Relaxed structures: InGaZnO4

In InGaZnO4, one Zn atom in 4 was replaced by Nb or Re. All runs used one cell of 28 atoms, in which the atoms and the lattice relaxed.

Nb substituting for Zn in InGaZnO4 (R3m), 1 in 4, spin-polarized, relaxed in r2SCAN:
{"group": "R3m", "cell": {"a": 6.687, "c": 26.1}, "sites": [["Ga", "3a", 0, 0, 0.5684], ["Ga", "9b", 0.1693, 0.3386, 0.8995], ["In", "3a", 0, 0, 0.7825], ["In", "9b", 0.1678, 0.3356, 0.1185], ["Nb", "3a", 0, 0, 0.9958], ["O", "3a", 0, 0, 0.0778], ["O", "3a", 0, 0, 0.4935], ["O", "3a", 0, 0, 0.6451], ["O", "3a", 0, 0, 0.9091], ["O", "9b", 0.0007, 0.5004, 0.9035], ["O", "9b", 0.0015, 0.5008, 0.0768], ["O", "9b", 0.0042, 0.5021, 0.4927], ["O", "9b", 0.1715, 0.3429, 0.9787], ["Zn", "9b", 0.1686, 0.3373, 0.3348]]}

Nb substituting for Zn in InGaZnO4 (R3m), 1 in 4, spin-polarized, relaxed in PBEsol (doubtful):
{"group": "R3m", "cell": {"a": 6.7, "c": 26.285}, "sites": [["Ga", "3a", 0, 0, 0.4311], ["Ga", "9b", 0.0052, 0.5026, 0.436], ["In", "3a", 0, 0, 0.2189], ["In", "9b", 0.0046, 0.5023, 0.2161], ["Nb", "3a", 0, 0, 0.0041], ["O", "3a", 0, 0, 0.0896], ["O", "3a", 0, 0, 0.3544], ["O", "3a", 0, 0, 0.5058], ["O", "3a", 0, 0, 0.9269], ["O", "9b", 0.1672, 0.3344, 0.8423], ["O", "9b", 0.1676, 0.3353, 0.2571], ["O", "9b", 0.1681, 0.3363, 0.6842], ["O", "9b", 0.169, 0.338, 0.4268], ["Zn", "9b", 0.0067, 0.5034, 0.9987]]}

Nb substituting for Zn in InGaZnO4 (R3m), 1 in 4, spin-polarized, relaxed in r2SCAN+rVV10:
{"group": "R3m", "cell": {"a": 6.666, "c": 26.038}, "sites": [["Ga", "3a", 0, 0, 0.5685], ["Ga", "9b", 0.1692, 0.3384, 0.8996], ["In", "3a", 0, 0, 0.7824], ["In", "9b", 0.1678, 0.3355, 0.1186], ["Nb", "3a", 0, 0, 0.9959], ["O", "3a", 0, 0, 0.0779], ["O", "3a", 0, 0, 0.4935], ["O", "3a", 0, 0, 0.6451], ["O", "3a", 0, 0, 0.909], ["O", "9b", 0.0005, 0.5002, 0.9034], ["O", "9b", 0.0017, 0.5009, 0.0767], ["O", "9b", 0.0045, 0.5023, 0.4927], ["O", "9b", 0.1718, 0.3437, 0.9786], ["Zn", "9b", 0.1686, 0.3373, 0.3349]]}

Re substituting for Zn in InGaZnO4 (R3m), 1 in 4, spin-polarized, relaxed in r2SCAN:
{"group": "R3m", "cell": {"a": 6.682, "c": 26.005}, "sites": [["Ga", "3a", 0, 0, 0.4319], ["Ga", "9b", 0.0053, 0.5027, 0.4338], ["In", "3a", 0, 0, 0.2174], ["In", "9b", 0.0009, 0.5005, 0.2159], ["O", "3a", 0, 0, 0.0888], ["O", "3a", 0, 0, 0.3548], ["O", "3a", 0, 0, 0.5068], ["O", "3a", 0, 0, 0.9237], ["O", "9b", 0.0018, 0.5009, 0.354], ["O", "9b", 0.1671, 0.3342, 0.4287], ["O", "9b", 0.1671, 0.3342, 0.2567], ["O", "9b", 0.1688, 0.3376, 0.8406], ["Re", "3a", 0, 0, 0.0063], ["Zn", "9b", 0.0062, 0.5031, 0.9985]]}

Re substituting for Zn in InGaZnO4 (R3m), 1 in 4, spin-polarized, relaxed in PBEsol:
{"group": "R3m", "cell": {"a": 6.702, "c": 26.004}, "sites": [["Ga", "3a", 0, 0, 0.4318], ["Ga", "9b", 0.0053, 0.5027, 0.4345], ["In", "3a", 0, 0, 0.2181], ["In", "9b", 0.0013, 0.5006, 0.2167], ["O", "3a", 0, 0, 0.0871], ["O", "3a", 0, 0, 0.3543], ["O", "3a", 0, 0, 0.5068], ["O", "3a", 0, 0, 0.9255], ["O", "9b", 0.1671, 0.3343, 0.2572], ["O", "9b", 0.1675, 0.335, 0.4267], ["O", "9b", 0.1683, 0.3366, 0.8413], ["O", "9b", 0.1697, 0.3394, 0.686], ["Re", "3a", 0, 0, 0.0066], ["Zn", "9b", 0.0073, 0.5037, 0.9989]]}

Re substituting for Zn in InGaZnO4 (R3m), 1 in 4, spin-polarized, relaxed in r2SCAN+rVV10:
{"group": "R3m", "cell": {"a": 6.662, "c": 25.935}, "sites": [["Ga", "3a", 0, 0, 0.4318], ["Ga", "9b", 0.0052, 0.5026, 0.4338], ["In", "3a", 0, 0, 0.2175], ["In", "9b", 0.0009, 0.5005, 0.2159], ["O", "3a", 0, 0, 0.0889], ["O", "3a", 0, 0, 0.3548], ["O", "3a", 0, 0, 0.5068], ["O", "3a", 0, 0, 0.9236], ["O", "9b", 0.0028, 0.5014, 0.354], ["O", "9b", 0.167, 0.3341, 0.4288], ["O", "9b", 0.1672, 0.3344, 0.2567], ["O", "9b", 0.1688, 0.3377, 0.8406], ["Re", "3a", 0, 0, 0.0062], ["Zn", "9b", 0.006, 0.503, 0.9985]]}
